Relaxed structures: GaAl2N3

One point defect at a time was put into GaAl2N3: N vacancy (next to 2 Al and 2 Ga); Ga-on-N antisite (next to 2 Al and 2 Ga); N vacancy (next to 4 Al). The perfect cell has 54 atoms. Its lattice was held, and the atoms relaxed.

A neutral N vacancy (next to 2 Al and 2 Ga) in GaAl2N3 (I-4m2), 54-atom cell, relaxed in r2SCAN:
{"group": "Imm2", "cell": {"a": 9.369, "b": 9.369, "c": 13.209}, "sites": [["Al", "2a", 0, 0, 0.3316], ["Al", "2a", 0, 0, 0.6677], ["Al", "4c", 0.1661, 0.5, 0.1681], ["Al", "4c", 0.1662, 0.5, 0.8314], ["Al", "4d", 0, 0.3321, 0.6669], ["Al", "4d", 0, 0.3346, 0.3325], ["Al", "8e", 0.1656, 0.1665, 0.1682], ["Al", "8e", 0.1668, 0.1657, 0.8316], ["Ga", "2a", 0, 0, 0.9988], ["Ga", "4c", 0.1638, 0.5, 0.5072], ["Ga", "4d", 0, 0.3331, 0.9998], ["Ga", "8e", 0.1678, 0.1675, 0.4992], ["N", "2b", 0, 0.5, 0.2498], ["N", "2b", 0, 0.5, 0.9122], ["N", "4c", 0.1616, 0, 0.0886], ["N", "4c", 0.1664, 0, 0.7491], ["N", "4c", 0.1672, 0, 0.412], ["N", "4d", 0, 0.1669, 0.9114], ["N", "4d", 0, 0.1672, 0.5863], ["N", "4d", 0, 0.1676, 0.2511], ["N", "8e", 0.1658, 0.334, 0.7491], ["N", "8e", 0.1664, 0.3333, 0.0876], ["N", "8e", 0.1669, 0.3348, 0.4127]]}

A neutral N vacancy (next to 2 Al and 2 Ga) in GaAl2N3 (I-4m2), 54-atom cell, relaxed in PBEsol:
{"group": "Imm2", "cell": {"a": 9.383, "b": 9.383, "c": 13.216}, "sites": [["Al", "2b", 0, 0.5, 0.3317], ["Al", "2b", 0, 0.5, 0.6677], ["Al", "4c", 0.1661, 0, 0.168], ["Al", "4c", 0.1662, 0, 0.8315], ["Al", "4d", 0, 0.1655, 0.3325], ["Al", "4d", 0, 0.1669, 0.667], ["Al", "8e", 0.1657, 0.3334, 0.1681], ["Al", "8e", 0.1668, 0.3342, 0.8316], ["Ga", "2b", 0, 0.5, 0.9988], ["Ga", "4c", 0.1635, 0, 0.5066], ["Ga", "4d", 0, 0.1669, 0.9998], ["Ga", "8e", 0.1677, 0.3325, 0.4994], ["N", "2a", 0, 0, 0.2498], ["N", "2a", 0, 0, 0.9125], ["N", "4c", 0.1624, 0.5, 0.0882], ["N", "4c", 0.1664, 0.5, 0.7491], ["N", "4c", 0.1671, 0.5, 0.4123], ["N", "4d", 0, 0.3324, 0.5862], ["N", "4d", 0, 0.3325, 0.251], ["N", "4d", 0, 0.3331, 0.9117], ["N", "8e", 0.166, 0.1661, 0.7492], ["N", "8e", 0.1664, 0.1667, 0.0873], ["N", "8e", 0.1668, 0.1652, 0.413]]}

A neutral Ga-on-N antisite (next to 2 Al and 2 Ga) in GaAl2N3 (I-4m2), 54-atom cell, spin-polarized, relaxed in r2SCAN:
{"group": "Imm2", "cell": {"a": 9.369, "b": 9.369, "c": 13.209}, "sites": [["Al", "2b", 0, 0.5, 0.3318], ["Al", "2b", 0, 0.5, 0.6687], ["Al", "4c", 0.1664, 0, 0.1683], ["Al", "4c", 0.1669, 0, 0.8318], ["Al", "4d", 0, 0.1667, 0.3315], ["Al", "4d", 0, 0.1913, 0.683], ["Al", "8e", 0.1659, 0.3333, 0.1684], ["Al", "8e", 0.167, 0.3341, 0.8319], ["Ga", "2a", 0, 0, 0.5823], ["Ga", "2b", 0, 0.5, 0.999], ["Ga", "4c", 0.1916, 0, 0.4882], ["Ga", "4d", 0, 0.1666, 0.9999], ["Ga", "8e", 0.1669, 0.3331, 0.5], ["N", "2a", 0, 0, 0.2501], ["N", "2a", 0, 0, 0.9121], ["N", "4c", 0.1584, 0.5, 0.0883], ["N", "4c", 0.1662, 0.5, 0.75], ["N", "4c", 0.1665, 0.5, 0.4127], ["N", "4d", 0, 0.3333, 0.9115], ["N", "4d", 0, 0.3334, 0.2503], ["N", "4d", 0, 0.3388, 0.5877], ["N", "8e", 0.1666, 0.1668, 0.0877], ["N", "8e", 0.1697, 0.1715, 0.4083], ["N", "8e", 0.1707, 0.1697, 0.7535]]}

A neutral Ga-on-N antisite (next to 2 Al and 2 Ga) in GaAl2N3 (I-4m2), 54-atom cell, spin-polarized, relaxed in PBEsol:
{"group": "Imm2", "cell": {"a": 9.383, "b": 9.383, "c": 13.216}, "sites": [["Al", "2b", 0, 0.5, 0.3317], ["Al", "2b", 0, 0.5, 0.6688], ["Al", "4c", 0.1663, 0, 0.1682], ["Al", "4c", 0.1667, 0, 0.8317], ["Al", "4d", 0, 0.1668, 0.3314], ["Al", "4d", 0, 0.1924, 0.6835], ["Al", "8e", 0.1661, 0.3331, 0.1682], ["Al", "8e", 0.167, 0.3343, 0.8321], ["Ga", "2a", 0, 0, 0.5836], ["Ga", "2b", 0, 0.5, 0.999], ["Ga", "4c", 0.1911, 0, 0.4877], ["Ga", "4d", 0, 0.1664, 0.9999], ["Ga", "8e", 0.1668, 0.3333, 0.5], ["N", "2a", 0, 0, 0.25], ["N", "2a", 0, 0, 0.9122], ["N", "4c", 0.1592, 0.5, 0.0879], ["N", "4c", 0.1663, 0.5, 0.7501], ["N", "4c", 0.1665, 0.5, 0.4128], ["N", "4d", 0, 0.3333, 0.9119], ["N", "4d", 0, 0.3335, 0.25], ["N", "4d", 0, 0.3392, 0.5873], ["N", "8e", 0.1667, 0.1667, 0.0874], ["N", "8e", 0.1692, 0.1716, 0.4086], ["N", "8e", 0.1712, 0.17, 0.7537]]}

A neutral N vacancy (next to 4 Al) in GaAl2N3 (I-4m2), 54-atom cell, spin-polarized, relaxed in r2SCAN:
{"group": "I-4m2", "cell": {"a": 9.369, "c": 13.209}, "sites": [["Al", "4e", 0, 0, 0.168], ["Al", "8i", 0, 0.3313, 0.8286], ["Al", "8i", 0, 0.3335, 0.1685], ["Al", "16j", 0.1669, 0.1669, 0.6684], ["Ga", "2b", 0, 0, 0.5], ["Ga", "8g", 0.1665, 0.1665, 0], ["Ga", "8i", 0, 0.334, 0.5001], ["N", "4f", 0, 0.5, 0.088], ["N", "8h", 0.1666, 0.3334, 0.25], ["N", "8i", 0, 0.1638, 0.7491], ["N", "8i", 0, 0.1667, 0.0877], ["N", "8i", 0, 0.1672, 0.4126], ["N", "16j", 0.1656, 0.3337, 0.9118]]}

A neutral N vacancy (next to 4 Al) in GaAl2N3 (I-4m2), 54-atom cell, spin-polarized, relaxed in PBEsol:
{"group": "I-4m2", "cell": {"a": 9.383, "c": 13.216}, "sites": [["Al", "4e", 0, 0, 0.1679], ["Al", "8i", 0, 0.3319, 0.8295], ["Al", "8i", 0, 0.3335, 0.1685], ["Al", "16j", 0.1669, 0.1669, 0.6684], ["Ga", "2b", 0, 0, 0.5], ["Ga", "8g", 0.1665, 0.1665, 0], ["Ga", "8i", 0, 0.334, 0.4999], ["N", "4f", 0, 0.5, 0.0877], ["N", "8h", 0.1666, 0.3334, 0.25], ["N", "8i", 0, 0.1646, 0.7493], ["N", "8i", 0, 0.1667, 0.0874], ["N", "8i", 0, 0.167, 0.4128], ["N", "16j", 0.1658, 0.3338, 0.9122]]}
